Computed properties of MgCd2Zn5O8 (Pm)

This crystal was modelled from Mg3Zn5O8 (Pm; itself made from ZnO by substitution) by replacing 66.7% of the Mg by Cd in an ordered pattern.

Method
We optimised the atoms and lattice with plane-wave r2SCAN in VASP, keeping the symmetry. We then ran the hybrid HSE06 (VASP) on the result. For comparison we relaxed it with PBEsol (VASP).

Computing times, on virtual CPUs of a shared Intel Xeon server
Method | k-points | One run
r2SCAN (VASP) | 5×8×3 | 3.9 min on 12 CPUs
PBEsol (VASP) | 5×8×3 | 4.4 min on 2 CPUs
mBJ (VASP) | 5×8×3 | 2.1 min on 8 CPUs
HSE06 (VASP) | 3×5×2 | 9.3 min on 16 CPUs
One run is the wall time to compute the 16-atom cell from scratch, at fixed geometry with those k-points, plus any analysis of its bands, orbitals and charges, which differs between methods.

Properties
Property | Method and value
Band gap (eV) | r2SCAN gives 0.91, HSE06 gives 2.05, PBEsol gives 0.43
Formation energy (eV/atom) | r2SCAN gives −1.666, PBEsol gives −1.497
Volume per atom (Å³) | r2SCAN gives 12.88, PBEsol gives 12.84
Harmonic-mean electron mass (m_e) | r2SCAN gives 0.173, PBEsol gives 0.105

In r2SCAN the gap is direct; the valence edge is mainly O p and Zn d; the conduction edge is mainly Zn s and O s. mBJ in the program VASP disagrees on the harmonic-mean electron mass, giving 0.342 m_e.

Stability
At 0 K, the machine-learned potential SevenNet-l3i5 finds no imaginary vibration in a supercell of 32 atoms. Its r2SCAN energy of mixing from Mg3Zn5O8 and Cd3Zn5O8 in the Pm structure is −7 meV/atom.

Structure
The crystal is monoclinic (Pm). Its primitive cell in extended XYZ format, in Å:
16
Lattice="5.7544 0 0.0263 0 3.2944 0 -1.8684 0 10.8631" pbc="T T T"
O 3.815 0 0.488
O 1.833 0 3.232
O -0.1 0 6.247
O 3.869 0 8.877
O 0.929 1.647 0.624
O 4.999 1.647 3.632
O 3.041 1.647 6.281
O 0.982 1.647 8.809
Cd 3.936 0 2.676
Cd 1.908 0 5.43
Mg -0.902 1.647 5.572
Zn 3.882 0 10.838
Zn 0.011 0 8.205
Zn 0.958 1.647 10.789
Zn 0.958 1.647 2.62
Zn 2.912 1.647 8.239